Relaxed structures: Cu2CdSiSe4

In Cu2CdSiSe4, one Se atom in 16 was replaced by N, S or Sb. All runs used one cell of 32 atoms, in which the atoms and the lattice relaxed.

N substituting for Se in Cu2CdSiSe4 (I-42m), 1 in 16, relaxed in r2SCAN (VASP):
32
Lattice="-5.6478 -5.6478 0 -5.6514 5.6514 -0.0377 -0.034 -5.6138 -10.8136" pbc="T T T"
Cd -5.719 -5.577 -10.77
Si -8.489 -2.806 -10.796
Cd -5.679 0.031 -10.833
Se -9.731 -4.112 -9.363
Se -7.184 -1.564 -9.363
Se -7.32 -7.136 -9.348
Se -4.159 -3.975 -9.348
Cu -5.709 -8.471 -8.132
Cu -2.825 -5.586 -8.132
Cu -8.864 -6.019 -7.821
Cu -5.277 -2.432 -7.821
Se -6.894 -4.401 -6.967
Se -4.391 -6.905 -6.858
Se -1.283 -4.365 -6.779
N -4.534 -1.114 -6.606
Cd -3.087 -2.561 -5.668
Si -5.509 -0.139 -5.634
Si -5.679 -5.617 -5.46
Cd -8.447 -2.849 -5.483
Se -4.36 -4.341 -4.078
Se -6.861 -1.27 -4.096
Se -1.307 -1.288 -4.078
Se -4.378 1.213 -4.096
Cu -8.453 0.008 -2.835
Cu -5.656 2.805 -2.835
Cu -5.638 -2.813 -2.737
Cu -2.835 -0.01 -2.737
Se -9.737 -1.559 -1.514
Se -7.215 1.567 -1.477
Se -7.21 -4.086 -1.424
Se -4.094 -1.553 -1.366
Si -2.846 2.846 -0.018

N substituting for Se in Cu2CdSiSe4 (I-42m), 1 in 16, relaxed in PBEsol (VASP):
32
Lattice="-5.6114 -5.6114 0 -5.604 5.604 -0.0345 -0.0364 -5.5751 -10.7468" pbc="T T T"
Si -2.852 -2.76 -10.757
Cd -5.622 0.011 -10.764
Cd -5.668 -5.554 -10.68
Si -8.415 -2.808 -10.722
Se -7.281 -7.069 -9.261
Se -9.675 -4.105 -9.275
Se -4.154 -3.941 -9.261
Se -7.117 -1.548 -9.275
Cu -5.685 -8.398 -8.093
Cu -2.825 -5.538 -8.093
Cu -8.79 -5.879 -7.751
Cu -5.344 -2.433 -7.751
Se -6.854 -4.369 -6.945
Se -4.348 -6.874 -6.831
Se -1.286 -4.326 -6.762
N -4.484 -1.128 -6.609
Cd -3.063 -2.549 -5.66
Si -5.457 -0.154 -5.613
Si -5.637 -5.586 -5.42
Cd -8.382 -2.841 -5.442
Se -6.808 -1.28 -4.057
Se -4.331 1.196 -4.057
Se -4.307 -4.301 -4.042
Se -1.31 -1.305 -4.042
Cu -8.383 -0.008 -2.816
Cu -5.603 2.772 -2.816
Cu -5.588 -2.805 -2.712
Cu -2.807 -0.024 -2.712
Se -9.669 -1.554 -1.528
Se -7.137 1.526 -1.482
Se -7.14 -4.083 -1.434
Se -4.071 -1.541 -1.367

S substituting for Se in Cu2CdSiSe4 (I-42m), 1 in 16, relaxed in r2SCAN (VASP):
32
Lattice="-5.7248 -5.7248 0 -5.7211 5.7211 -0.0113 -0.0127 -5.7121 -10.8422" pbc="T T T"
Cd -5.739 -5.71 -10.814
Si -8.581 -2.868 -10.839
Si -2.879 -2.845 -10.846
Se -7.359 -7.284 -9.4
Se -9.868 -4.144 -9.415
Se -4.166 -4.091 -9.4
Se -7.306 -1.581 -9.415
Cu -5.744 -8.566 -8.154
Cu -2.884 -5.705 -8.154
Cu -8.701 -5.776 -8.033
Cu -5.674 -2.749 -8.033
Se -4.453 -6.996 -6.857
Se -6.999 -4.451 -6.879
Se -1.27 -4.455 -6.865
S -4.483 -1.242 -6.798
Cd -2.893 -2.831 -5.484
Si -5.696 -0.028 -5.475
Si -5.732 -5.717 -5.437
Cd -8.585 -2.865 -5.442
Se -4.443 -4.438 -4.022
Se -6.976 -1.286 -4.031
Se -1.287 -1.282 -4.022
Se -4.439 1.251 -4.031
Cu -5.713 -2.863 -2.708
Cu -8.575 -0.003 -2.75
Cu -2.862 -0.012 -2.708
Cu -5.722 2.85 -2.75
Se -9.856 -1.593 -1.459
Se -7.311 -4.138 -1.427
Se -4.135 -1.59 -1.4
Se -7.3 1.576 -1.44
Cd -11.44 -0.009 -0.019

S substituting for Se in Cu2CdSiSe4 (I-42m), 1 in 16, relaxed in PBEsol (VASP):
32
Lattice="-5.683 -5.683 0 -5.6791 5.6791 -0.0109 -0.0124 -5.6707 -10.7954" pbc="T T T"
Cd -5.697 -5.669 -10.765
Si -8.517 -2.849 -10.79
Se -9.808 -4.124 -9.355
Se -7.242 -1.558 -9.355
Se -7.298 -7.217 -9.342
Se -4.149 -4.068 -9.342
Cu -5.705 -8.5 -8.119
Cu -2.866 -5.661 -8.119
Cu -8.638 -5.732 -7.996
Cu -5.634 -2.728 -7.996
Se -6.956 -4.41 -6.87
Se -1.273 -4.41 -6.854
Se -4.409 -6.958 -6.843
S -4.438 -1.245 -6.784
Cd -2.873 -2.81 -5.46
Si -5.655 -0.028 -5.453
Si -5.689 -5.677 -5.413
Cd -8.519 -2.847 -5.42
Se -4.397 -4.396 -3.987
Se -6.935 -1.289 -3.996
Se -1.287 -1.286 -3.987
Se -4.394 1.252 -3.996
Cu -5.669 -2.842 -2.698
Cu -8.509 -0.005 -2.738
Cu -2.841 -0.014 -2.698
Cu -5.678 2.826 -2.738
Se -9.795 -1.571 -1.472
Se -7.236 1.553 -1.452
Se -7.247 -4.119 -1.44
Se -4.116 -1.567 -1.409
Cd -11.356 -0.01 -0.02
Si -2.845 2.845 -0.005

Sb substituting for Se in Cu2CdSiSe4 (I-42m), 1 in 16, relaxed in r2SCAN (VASP):
32
Lattice="-5.7295 -5.7295 0 -5.7764 5.7764 0.0193 0.0419 -5.7714 -11.0156" pbc="T T T"
Cd -5.738 0.009 -10.955
Se -7.223 -7.361 -9.608
Se -4.098 -4.236 -9.608
Se -9.866 -4.111 -9.557
Se -7.348 -1.593 -9.557
Cu -8.446 -5.671 -8.366
Cu -5.788 -3.013 -8.366
Cu -5.702 -8.659 -8.221
Cu -2.8 -5.757 -8.221
Sb -4.395 -1.335 -7.105
Se -4.451 -7.008 -6.937
Se -1.27 -4.46 -6.89
Se -7.027 -4.431 -6.883
Si -5.712 -5.747 -5.463
Cd -2.858 -2.871 -5.468
Si -5.748 0.018 -5.455
Cd -8.645 -2.814 -5.448
Se -4.46 -4.47 -4.014
Se -1.259 -1.269 -4.014
Se -7.068 -1.231 -4
Se -4.499 1.338 -4
Cu -5.777 -2.86 -2.778
Cu -2.869 0.047 -2.778
Cu -8.65 0.033 -2.694
Cu -5.763 2.921 -2.694
Se -4.148 -1.581 -1.513
Se -7.324 -4.135 -1.421
Se -9.909 -1.55 -1.372
Se -7.379 1.649 -1.421
Cd -5.742 0.013 -0.096
Si -2.899 -2.83 -0.033
Si -2.875 2.875 0.008

Sb substituting for Se in Cu2CdSiSe4 (I-42m), 1 in 16, relaxed in PBEsol (VASP):
32
Lattice="-5.6839 -5.6839 0 -5.7316 5.7316 0.0179 0.0409 -5.7247 -10.9718" pbc="T T T"
Cd -5.694 0.011 -10.906
Se -7.147 -7.299 -9.55
Se -4.069 -4.221 -9.55
Se -9.794 -4.092 -9.496
Se -7.276 -1.573 -9.496
Cu -8.354 -5.619 -8.351
Cu -5.749 -3.014 -8.351
Cu -5.651 -8.597 -8.184
Cu -2.77 -5.717 -8.184
Sb -4.362 -1.322 -7.117
Se -4.408 -6.959 -6.933
Se -6.99 -4.378 -6.86
Se -1.275 -4.409 -6.87
Cd -2.85 -2.834 -5.451
Si -5.668 -5.699 -5.441
Cd -8.587 -2.781 -5.425
Si -5.7 0.016 -5.438
Se -4.412 -4.419 -3.982
Se -1.264 -1.272 -3.982
Se -7.021 -1.23 -3.969
Se -4.454 1.337 -3.969
Cu -5.732 -2.838 -2.764
Cu -2.846 0.048 -2.764
Cu -8.581 0.036 -2.684
Cu -5.72 2.898 -2.684
Se -4.129 -1.554 -1.528
Se -7.253 -4.115 -1.43
Se -9.844 -1.523 -1.384
Se -7.313 1.629 -1.432
Cd -5.701 0.017 -0.094
Si -2.881 -2.803 -0.031
Si -2.854 2.854 0.008
